Relaxed structures: CrPt9Cu2

One point defect at a time was put into CrPt9Cu2: Cu vacancy; Pt vacancy (site 1 of 4); Pt vacancy (site 3 of 4). The perfect cell has 48 atoms. Its lattice was held, and the atoms relaxed.

A neutral Cu vacancy in CrPt9Cu2 (P4/mmm), 48-atom cell, spin-polarized, relaxed in PBEsol:
{"group": "I4mm", "cell": {"a": 7.695, "c": 23.071}, "sites": [["Cr", "2a", 0, 0, 0.0006], ["Cr", "2a", 0, 0, 0.5004], ["Cr", "4b", 0, 0.5, 0.0004], ["Cu", "2a", 0, 0, 0.3323], ["Cu", "2a", 0, 0, 0.6673], ["Cu", "2a", 0, 0, 0.8324], ["Cu", "4b", 0, 0.5, 0.1673], ["Cu", "4b", 0, 0.5, 0.3323], ["Pt", "8c", 0.2478, 0.2478, 0.1667], ["Pt", "8c", 0.2496, 0.2496, 0.3329], ["Pt", "8c", 0.2499, 0.2499, 0.0004], ["Pt", "8d", 0, 0.2474, 0.2489], ["Pt", "8d", 0, 0.2478, 0.0835], ["Pt", "8d", 0, 0.2499, 0.4174], ["Pt", "8d", 0, 0.2501, 0.9175], ["Pt", "8d", 0, 0.2508, 0.5832], ["Pt", "8d", 0, 0.2511, 0.7495]]}

A neutral Cu vacancy in CrPt9Cu2 (P4/mmm), 48-atom cell, spin-polarized, relaxed in r2SCAN (doubtful):
{"group": "I4mm", "cell": {"a": 7.757, "c": 23.217}, "sites": [["Cr", "2a", 0, 0, 0.0005], ["Cr", "2a", 0, 0, 0.5004], ["Cr", "4b", 0, 0.5, 0.0005], ["Cu", "2a", 0, 0, 0.3321], ["Cu", "2a", 0, 0, 0.6678], ["Cu", "2a", 0, 0, 0.832], ["Cu", "4b", 0, 0.5, 0.1676], ["Cu", "4b", 0, 0.5, 0.3319], ["Pt", "8c", 0.2478, 0.2478, 0.167], ["Pt", "8c", 0.2496, 0.2496, 0.3326], ["Pt", "8c", 0.2498, 0.2498, 0.0004], ["Pt", "8d", 0, 0.2471, 0.2489], ["Pt", "8d", 0, 0.2476, 0.0845], ["Pt", "8d", 0, 0.2499, 0.9164], ["Pt", "8d", 0, 0.25, 0.4164], ["Pt", "8d", 0, 0.2508, 0.5843], ["Pt", "8d", 0, 0.2511, 0.7495]]}

A neutral Pt vacancy (site 1 of 4) in CrPt9Cu2 (P4/mmm), 48-atom cell, spin-polarized, relaxed in PBEsol:
{"group": "I4/mmm", "cell": {"a": 7.695, "c": 23.071}, "sites": [["Cr", "8h", 0.2467, 0.2467, 0.5], ["Cu", "16m", 0.2492, 0.2492, 0.3335], ["Pt", "2a", 0, 0, 0], ["Pt", "4c", 0, 0.5, 0], ["Pt", "4e", 0, 0, 0.1669], ["Pt", "4e", 0, 0, 0.3349], ["Pt", "8g", 0, 0.5, 0.1664], ["Pt", "16n", 0, 0.2438, 0.4208], ["Pt", "16n", 0, 0.2499, 0.2503], ["Pt", "16n", 0, 0.2514, 0.0828]]}

A neutral Pt vacancy (site 1 of 4) in CrPt9Cu2 (P4/mmm), 48-atom cell, spin-polarized, relaxed in r2SCAN (doubtful):
{"group": "I4/mmm", "cell": {"a": 7.757, "c": 23.217}, "sites": [["Cr", "8h", 0.2433, 0.2433, 0.5], ["Cu", "16m", 0.2498, 0.2498, 0.3331], ["Pt", "2a", 0, 0, 0], ["Pt", "4c", 0, 0.5, 0], ["Pt", "4e", 0, 0, 0.167], ["Pt", "4e", 0, 0, 0.3342], ["Pt", "8g", 0, 0.5, 0.167], ["Pt", "16n", 0, 0.245, 0.4186], ["Pt", "16n", 0, 0.2498, 0.2503], ["Pt", "16n", 0, 0.2513, 0.0834]]}

A neutral Pt vacancy (site 3 of 4) in CrPt9Cu2 (P4/mmm), 48-atom cell, spin-polarized, relaxed in PBEsol:
{"group": "I4mm", "cell": {"a": 7.695, "c": 23.071}, "sites": [["Cr", "8c", 0.2496, 0.2496, 0.2511], ["Cu", "8c", 0.2458, 0.2458, 0.4173], ["Cu", "8c", 0.2497, 0.2497, 0.582], ["Pt", "2a", 0, 0, 0.0832], ["Pt", "2a", 0, 0, 0.2514], ["Pt", "2a", 0, 0, 0.5823], ["Pt", "2a", 0, 0, 0.7496], ["Pt", "2a", 0, 0, 0.9166], ["Pt", "4b", 0, 0.5, 0.083], ["Pt", "4b", 0, 0.5, 0.2501], ["Pt", "4b", 0, 0.5, 0.4169], ["Pt", "8d", 0, 0.2456, 0.4983], ["Pt", "8d", 0, 0.2469, 0.3343], ["Pt", "8d", 0, 0.2495, 0.1677], ["Pt", "8d", 0, 0.2506, 0.9996], ["Pt", "8d", 0, 0.2506, 0.6669], ["Pt", "8d", 0, 0.2507, 0.833]]}

A neutral Pt vacancy (site 3 of 4) in CrPt9Cu2 (P4/mmm), 48-atom cell, spin-polarized, relaxed in r2SCAN (doubtful):
{"group": "I4mm", "cell": {"a": 7.757, "c": 23.217}, "sites": [["Cr", "8c", 0.2495, 0.2495, 0.2511], ["Cu", "8c", 0.2464, 0.2464, 0.4177], ["Cu", "8c", 0.2496, 0.2496, 0.5815], ["Pt", "2a", 0, 0, 0.083], ["Pt", "2a", 0, 0, 0.2514], ["Pt", "2a", 0, 0, 0.5818], ["Pt", "2a", 0, 0, 0.7496], ["Pt", "2a", 0, 0, 0.917], ["Pt", "4b", 0, 0.5, 0.0828], ["Pt", "4b", 0, 0.5, 0.2501], ["Pt", "4b", 0, 0.5, 0.4171], ["Pt", "8d", 0, 0.2453, 0.4981], ["Pt", "8d", 0, 0.2459, 0.3355], ["Pt", "8d", 0, 0.2495, 0.1667], ["Pt", "8d", 0, 0.2504, 0.6659], ["Pt", "8d", 0, 0.2508, 0.8339], ["Pt", "8d", 0, 0.2508, 0.9997]]}
